Crystal record: Na2Bi2Se3S (Imm2)

Na2Bi2Se3S was built from NaBiS2 (I41/amd) by replacing 75% of the S by Se in an ordered pattern.

Method
The geometry is from LDA (VASP, 450 eV cutoff) under symmetry constraints. Values from the machine-learned potential SevenNet-l3i5 follow a separate relaxation.

Computing times, on virtual CPUs of a shared server
Method | k-points | One run
LDA (VASP) | 6×6×6 | 3.4 min on 1 CPU
SevenNet-l3i5 | n/a | under 1 s on 1 CPU
One run is the wall time to compute the 8-atom cell from scratch, at fixed geometry with those k-points, plus any analysis of its bands, orbitals and charges, which differs between methods.

A machine-learned potential finds that this structure, once disturbed, distorts and gains at least 10 meV per atom. Spin-orbit coupling is left out of the properties listed below, though the crystal holds Bi. The formation energy's elemental references include the S8 molecule. In LDA, the conduction edge lies off the points of symmetry and was only roughly located, which at times puts the electron mass 10% or more off. In LDA, the valence edge lies off the points of symmetry and was only roughly located, which at times puts the hole mass 10% or more off. A review of the runs doubts the band gap, harmonic-mean electron mass and harmonic-mean hole mass, as the k-points may have missed a band edge, or a crossing of bands.

Structure
The crystal is orthorhombic, Imm2 (No. 44), with a = 5.727 Å, b = 5.779 Å, c = 11.778 Å. Its sites are Na 2a (0, 0, 0.9919), 2b (1/2, 0, 1/4); Se 2b (0, 1/2, 0.4959), 2b (0, 1/2, 0.0060), 2a (0, 0, 0.2576); S 2a (0, 0, 0.7414); Bi 2b (0, 1/2, 0.2511), 2a (0, 0, 0.5060).

Properties
Property | LDA | SevenNet-l3i5
Band gap (eV) | 0.50 | n/a
Formation energy (eV/atom) | −0.725 | −0.706
Volume per atom (Å³) | 24.36 | 26.43
Harmonic-mean electron mass (m_e) | 0.096 | n/a
Harmonic-mean hole mass (m_e) | 0.11 | n/a

In LDA the gap is indirect; the valence edge is mainly Se p and Bi s; the conduction edge is mainly Bi p.

Stability
At 0 K, SevenNet-l3i5 finds it unstable, with imaginary vibration at the zone centre (down to 113i cm⁻¹).